Computed properties of Sr2CaSnTeSe3 (Pm)

This crystal was modelled from Sr2CaSnTe4 (P2/m) by replacing 75% of the Te by Se in an ordered pattern.

How was it computed?
Structure relaxed by r2SCAN in our DFT code. Also run on that structure: the hybrid HSE06 (VASP). Relaxed separately: PBEsol (our DFT code).

Computing times, on virtual CPUs of a shared AMD EPYC server
Method | k-points | One run
r2SCAN (our DFT code) | 3×5×3 | 55 s on 1 CPU
PBEsol (our DFT code) | 3×5×3 | 40 s on 1 CPU
rSCAN (GPAW) | 3×5×3 | not given
mTASK (VASP) | 3×5×3 | not given
HISS (our DFT code) | 2×3×2 | 77 s on 1 CPU
HSE06 (VASP) | 2×3×2 | not given
One run is the wall time to compute the 8-atom cell from scratch, at fixed geometry with those k-points, plus any analysis of its bands, orbitals and charges, which differs between methods.

Spin-orbit coupling is left out of the properties listed below, though the crystal holds Te.

Where are the atoms?
data_Sr2CaSnTeSe3
_symmetry_space_group_name_H-M 'Pm'
_symmetry_Int_Tables_number 6
_cell_length_a 7.652
_cell_length_b 4.409
_cell_length_c 7.696
_cell_angle_alpha 90
_cell_angle_beta 109.5
_cell_angle_gamma 90
loop_
_atom_site_label
_atom_site_fract_x
_atom_site_fract_y
_atom_site_fract_z
Ca1 0.4872 0.5 0.9866
Sr1 0.0041 0 0.9962
Sr2 0.0164 0.5 0.5119
Sn1 0.5001 0 0.5014
Se1 0.2585 0 0.7612
Te1 0.7356 0 0.247
Se2 0.2571 0.5 0.2471
Se3 0.7412 0.5 0.7485

What does the calculation predict?
Property | Method and value
Band gap (eV) | r2SCAN gives 2.05, HSE06 gives 2.35, PBEsol gives 1.59
Formation energy (eV/atom) | r2SCAN gives −1.746, PBEsol gives −1.539
Volume per atom (Å³) | r2SCAN gives 30.59, PBEsol gives 29.45
Mean static permittivity | PBEsol gives 23.9

In r2SCAN the gap is indirect; the valence edge is mainly Se p and Sn s; the conduction edge is mainly Sn p.

What is known of its stability?
At 0 K, r2SCAN finds a vibration that is very soft or unstable, though PBEsol finds no imaginary vibration at the zone centre. Its r2SCAN energy of mixing from Sr2CaSnTe4 and Sr2CaSnSe4 in the P2/m structure is +21 meV/atom.